Relaxed structures: AlBAs2

Films of AlBAs2 with (11-20) faces were cut to different thicknesses. Each has the bulk's composition, and bare surfaces. Indices refer to the conventional cell of the ordered crystal (R3m). On the cubic axes of the simpler crystal in which B and Al aren't told apart, (11-20) is of the type {110}. The in-plane lattice was held at the bulk's, and all atoms relaxed.

The (11-20) surface of AlBAs2 (R3m), 5.5 Å film, relaxed in LDA (GPAW):
12
Lattice="6.5041 0.0004 0 -2.0452 5.9763 0 0 0 16.6547" pbc="T T F"
As 0.889 3.519 6.095
Al 1.275 5.733 6.757
As 5.434 0.987 7.051
B -0.571 2.971 7.442
As 1.922 0.82 8.327
Al 1.915 3.243 8.327
As 4.357 3.937 8.327
B -1.906 5.922 8.327
B -0.571 2.971 9.212
As 5.434 0.987 9.603
Al 1.275 5.733 9.897
As 0.889 3.519 10.56

The (11-20) surface of AlBAs2 (R3m), 9.1 Å film, relaxed in LDA (GPAW):
20
Lattice="6.5041 0.0004 0 -2.0452 5.9763 0 0 0 20.3094" pbc="T T F"
As 0.869 3.52 6.028
As 5.625 0.875 6.664
Al 1.392 5.761 6.775
B -0.765 2.906 7.063
Al 2.127 3.085 8.13
As 1.909 0.732 8.269
B -0.013 0.06 8.426
As 4.51 3.873 8.4
Al 3.244 0.108 10.155
As 5.576 0.843 10.155
B -1.032 3.026 10.155
As 0.946 3.707 10.155
B -0.013 0.06 11.883
As 4.51 3.873 11.909
As 1.909 0.732 12.041
Al 2.127 3.085 12.179
B -0.765 2.906 13.246
Al 1.392 5.761 13.534
As 5.625 0.875 13.646
As 0.869 3.52 14.281

The (11-20) surface of AlBAs2 (R3m), 12.8 Å film, relaxed in LDA (GPAW):
28
Lattice="6.5041 0.0004 0 -2.0452 5.9763 0 0 0 23.9641" pbc="T T F"
As 0.823 3.485 5.997
As 5.605 0.851 6.744
Al 1.372 5.713 6.771
B -0.775 2.894 7.104
Al 2.142 3.061 8.064
As 1.912 0.719 8.258
B -0.004 0.046 8.5
As 4.514 3.857 8.46
Al 3.276 0.081 10.113
As 0.966 3.699 10.06
As 5.596 0.843 10.239
B -0.996 3.03 10.227
B 0.035 0.062 11.982
As 1.98 0.72 11.982
Al 2.237 3.066 11.982
As 4.576 3.843 11.982
As 5.596 0.843 13.725
B -0.996 3.03 13.738
Al 3.276 0.081 13.851
As 0.966 3.699 13.904
B -0.004 0.046 15.465
As 4.514 3.857 15.504
As 1.912 0.719 15.706
Al 2.142 3.061 15.901
B -0.775 2.894 16.861
As 5.605 0.851 17.22
Al 1.372 5.713 17.193
As 0.823 3.485 17.968

The (11-20) surface of AlBAs2 (R3m), 16.4 Å film, relaxed in LDA (GPAW):
36
Lattice="6.5041 0.0004 0 -2.0452 5.9763 0 0 0 27.6188" pbc="T T F"
As 0.79 3.462 5.99
As 5.587 0.834 6.791
Al 1.355 5.683 6.779
B -0.79 2.882 7.131
Al 2.135 3.046 8.043
As 1.902 0.707 8.255
B -0.008 0.035 8.542
As 4.505 3.845 8.495
As 0.961 3.691 10.03
Al 3.28 0.07 10.097
As 5.595 0.835 10.291
B -0.994 3.023 10.267
Al 2.258 3.053 11.921
B 0.046 0.057 12.047
As 1.992 0.714 11.964
As 4.586 3.836 12.037
Al 3.301 0.061 13.809
As 5.619 0.846 13.809
B -0.968 3.041 13.809
As 0.986 3.701 13.809
B 0.046 0.057 15.572
As 4.586 3.836 15.582
As 1.992 0.714 15.655
Al 2.258 3.053 15.698
As 5.595 0.835 17.328
B -0.994 3.023 17.352
Al 3.28 0.07 17.522
As 0.961 3.691 17.588
B -0.008 0.035 19.077
As 4.505 3.845 19.124
As 1.902 0.707 19.364
Al 2.135 3.046 19.576
B -0.79 2.882 20.488
As 5.587 0.834 20.828
Al 1.355 5.683 20.839
As 0.79 3.462 21.629
